Relaxed structures from a DFT study of interstitial N in La2O3 (P-3m1)

They can include metastable forms and reference structures, such as a clean host or a free molecule. Learned potentials proposed many of the starting structures, and made any amorphous part.

A periodic cell (La24NO36, charge +1, net moment 2 μB), relaxed in DD-RSH-CAM:
61
Lattice="7.8705 0 -6.1266 -3.9353 6.8161 -6.1266 3.9353 6.8161 6.1266" pbc="T T T"
O 5.961 5.638 -8.28
O 1.906 5.698 -8.266
O 3.992 9.188 -8.282
La 5.898 7.91 -7.676
La 2.051 7.992 -7.678
La 3.908 4.586 -7.65
O 1.985 3.429 -6.166
O -0.067 6.866 -6.17
O 3.958 6.852 -6.218
O 5.981 3.371 -6.146
O 5.956 10.295 -6.133
O 7.869 12.984 -5.969
La 4.065 2.282 -4.7
La -0.031 9.009 -4.705
La 7.834 9.173 -4.672
La 2.03 5.655 -4.644
La 5.954 5.756 -4.636
La 3.893 9.106 -4.633
La 7.915 2.455 -4.53
La -1.87 5.602 -4.518
La 5.799 12.445 -4.51
O 6.026 1.118 -3.986
O 0.078 4.537 -3.984
O 4.011 4.571 -4.03
O -2.029 7.898 -3.987
O 1.972 7.925 -4.021
O 5.88 8.004 -4
O 7.924 4.673 -3.943
O 3.865 11.354 -3.931
O 7.862 11.389 -3.878
O 0.05 2.27 -2.309
O 4.051 2.319 -2.277
O -0.012 9 -2.275
O 2.032 5.668 -2.206
O 5.939 5.745 -2.189
O 9.941 5.773 -2.226
O 3.899 9.102 -2.179
O 7.832 9.129 -2.214
O 1.89 12.557 -2.23
La 2.116 1.231 -1.696
La 9.78 8.072 -1.687
La 0.001 11.219 -1.693
La 4.019 4.568 -1.576
La 1.957 7.92 -1.574
La 5.878 8.015 -1.562
La 0.076 4.502 -1.533
La 7.945 4.661 -1.509
La 3.848 11.392 -1.508
N 0.043 0.52 -0.196
O 1.956 3.374 -0.077
O 1.931 10.302 -0.064
O 5.927 3.425 -0.044
O 0.021 6.838 -0.042
O 3.956 6.828 0.009
O 7.976 6.797 -0.029
La 4.005 9.086 1.447
La 5.869 5.683 1.466
La 2.015 5.766 1.467
O 3.923 4.486 2.062
O 1.952 8.038 2.074
O 6.007 7.98 2.058
